Computed properties of LaMnCo (Imma)

The starting structure is that of CeRu2 (Fd-3m), with Ru replaced by equal parts of Mn and Co and Ce replaced by La in one ordered arrangement.

Method
We optimised the atoms and lattice with plane-wave PBE in VASP, keeping the symmetry. We then ran LAK (VASP) on the result. For comparison we relaxed it with the machine-learned potential PET-OMat-S.

Computing times, on virtual CPUs of a shared server
Method | k-points | One run
PBE (VASP) | 10×10×10 | 3.4 min on 16 CPUs
LAK (VASP) | 10×10×10 | 20 min on 16 CPUs
PET-OMat-S | n/a | under 1 s on 1 CPU
One run is the wall time to compute the 6-atom cell from scratch, at fixed geometry with those k-points, plus any analysis of its bands, orbitals and charges, which differs between methods.

The density of states is a broadened average over interpolated bands, and can be 20% or more from the value at the Fermi level itself. The formation energy's elemental references include antiferromagnetic fcc Mn. The spins were started parallel, and another order may lie lower.

Properties
Property | PBE | PET-OMat-S | LAK
Formation energy (eV/atom) | 0.036 | 0.042 | n/a
Spin moment per atom (μB) | 1.05 | n/a | 1.18
Volume per atom (Å³) | 17.35 | 17.53 | n/a
Bulk modulus (GPa) | n/a | 62 | n/a
Density of states at E_F (states/eV per atom) | 0.88 | n/a | 0.64

It has no band gap in PBE, and the states at the Fermi level are mainly Co d and Mn d.

Stability
At 0 K, PET-OMat-S finds no imaginary vibration in a supercell of 48 atoms. In PBE it is unstable against its elements.

Structure
The crystal is orthorhombic (Imma). Its primitive cell in extended XYZ format, in Å:
6
Lattice="-2.7001 2.7166 -3.5479 2.7001 -2.7166 -3.5479 -2.7001 -2.7166 3.5479" pbc="T T T"
Mn -2.7 0 0
Mn 0 0 0
Co -1.35 1.358 -1.774
Co -1.35 -1.358 -1.774
La -1.35 -2.717 0.816
La -1.35 0 -4.364